Computed properties of V4FeCo5Al2 (I4/mmm)

V4FeCo5Al2 was modelled from V2Fe3Al (P4/mmm) by replacing 83.3% of the Fe by Co in an ordered pattern.

The DFT code relaxed the cell in PBEsol, with the DFT code's soft PAW datasets, plane waves to 420 eV, Gaussian smearing of 0.1 eV. A copy was also relaxed with the machine-learned potential MACE-MPA-0 and r2SCAN.

Computing times, on virtual CPUs of a shared AMD EPYC server
Method | k-points | One run
PBEsol | 8×8×8 | 1.7 min on 1 CPU
r2SCAN | 8×8×8 | 2.2 min on 1 CPU
MACE-MPA-0 | n/a | under 1 s on 1 CPU
One run is the wall time to compute the 12-atom cell from scratch, at fixed geometry with those k-points, plus any analysis of its bands, orbitals and charges, which differs between methods.

The density of states is a broadened average over interpolated bands, and can be 20% or more from the value at the Fermi level itself. Bulk V4FeCo5Al2 was computed with parallel spins. At its relaxed geometry under PBEsol, the lower of two antiparallel starts ends about 20 meV per magnetic atom higher, and no other order was tried.

Property | PBEsol | MACE-MPA-0 | r2SCAN
Formation energy (eV/atom) | −0.299 | −0.277 | −0.278
Spin moment per atom (μB) | 0.53 | n/a | 0.60
Volume per atom (Å³) | 11.53 | 11.74 | 11.85
Bulk modulus (GPa) | 211 | 190 | n/a
Density of states within 0.4 eV of E_F (states/eV per atom) | 1.02 | n/a | 0.64

It has no band gap in PBEsol, and the states at the Fermi level are mainly V d and Co d. The hybrid HSE06 in a DFT program has no result, as its electronic state failed the program's own checks.

At 0 K, PBEsol finds no imaginary vibration at the zone centre.

The crystal is tetragonal (I4/mmm). Its primitive cell in fractional coordinates:
a, b, c = 4.007, 4.007, 9.073 Å; α, β, γ = 102.76°, 102.76°, 90°
Al 0.25 0.25 0.5
Al 0.75 0.75 0.5
V 0.0829 0.0829 0.1659
V 0.5829 0.5829 0.1659
V 0.4171 0.4171 0.8341
V 0.9171 0.9171 0.8341
Co 0 0.5 0
Co 0.1629 0.6629 0.3257
Co 0.6638 0.1638 0.3276
Co 0.3362 0.8362 0.6724
Co 0.8371 0.3371 0.6743
Fe 0.5 0 0